Relaxed structures: ScIn3Al2N6

In ScIn3Al2N6, one N atom in 24 (next to 3 Al and 1 In) was replaced by O or S. All runs used one cell of 48 atoms, in which the atoms and the lattice relaxed.

O substituting for N (next to 3 Al and 1 In) in ScIn3Al2N6 (P3m1), 1 in 24, spin-polarized, relaxed in PBE (Quantum ESPRESSO):
{"group": "P3m1", "cell": {"a": 6.834, "c": 16.638}, "sites": [["Al", "1c", "2/3", "1/3", 0.669], ["Al", "1c", "2/3", "1/3", 0.9977], ["Al", "3d", 0.1676, 0.3352, 0.9981], ["Al", "3d", 0.1728, 0.3455, 0.669], ["In", "1a", 0, 0, 0.507], ["In", "1a", 0, 0, 0.8426], ["In", "1c", "2/3", "1/3", 0.3282], ["In", "3d", 0.1666, 0.3331, 0.328], ["In", "3d", 0.5002, 0.0003, 0.5068], ["In", "3d", 0.5005, 0.0011, 0.8358], ["N", "1a", 0, 0, 0.0279], ["N", "1a", 0, 0, 0.3769], ["N", "1c", "2/3", "1/3", 0.1957], ["N", "1c", "2/3", "1/3", 0.5565], ["N", "1c", "2/3", "1/3", 0.8838], ["N", "3d", 0.0001, 0.5, 0.0291], ["N", "3d", 0.0002, 0.5001, 0.3766], ["N", "3d", 0.0006, 0.5003, 0.7022], ["N", "3d", 0.1663, 0.3327, 0.5574], ["N", "3d", 0.1664, 0.3328, 0.1955], ["N", "3d", 0.1682, 0.3364, 0.8837], ["O", "1a", 0, 0, 0.7009], ["Sc", "1a", 0, 0, 0.1563], ["Sc", "3d", 0.5001, 0.0002, 0.157]]}

S substituting for N (next to 3 Al and 1 In) in ScIn3Al2N6 (P3m1), 1 in 24, spin-polarized, relaxed in PBE (Quantum ESPRESSO):
{"group": "P3m1", "cell": {"a": 6.894, "c": 16.696}, "sites": [["Al", "1c", "2/3", "1/3", 0.6669], ["Al", "1c", "2/3", "1/3", 0.9987], ["Al", "3d", 0.172, 0.3439, 0.0011], ["Al", "3d", 0.1868, 0.3737, 0.6644], ["In", "1a", 0, 0, 0.5074], ["In", "1a", 0, 0, 0.8655], ["In", "1c", "2/3", "1/3", 0.3267], ["In", "3d", 0.1656, 0.3312, 0.3271], ["In", "3d", 0.5001, 0.0002, 0.836], ["In", "3d", 0.5012, 0.0023, 0.5029], ["N", "1a", 0, 0, 0.0266], ["N", "1a", 0, 0, 0.3765], ["N", "1c", "2/3", "1/3", 0.1949], ["N", "1c", "2/3", "1/3", 0.5546], ["N", "1c", "2/3", "1/3", 0.8838], ["N", "3d", 0.0002, 0.5001, 0.3733], ["N", "3d", 0.0044, 0.5022, 0.7009], ["N", "3d", 0.1657, 0.3314, 0.1942], ["N", "3d", 0.169, 0.3381, 0.5535], ["N", "3d", 0.1729, 0.3458, 0.8875], ["N", "3d", 0.5002, 0.0005, 0.0313], ["S", "1a", 0, 0, 0.7108], ["Sc", "1a", 0, 0, 0.1553], ["Sc", "3d", 0.5003, 0.0006, 0.1586]]}
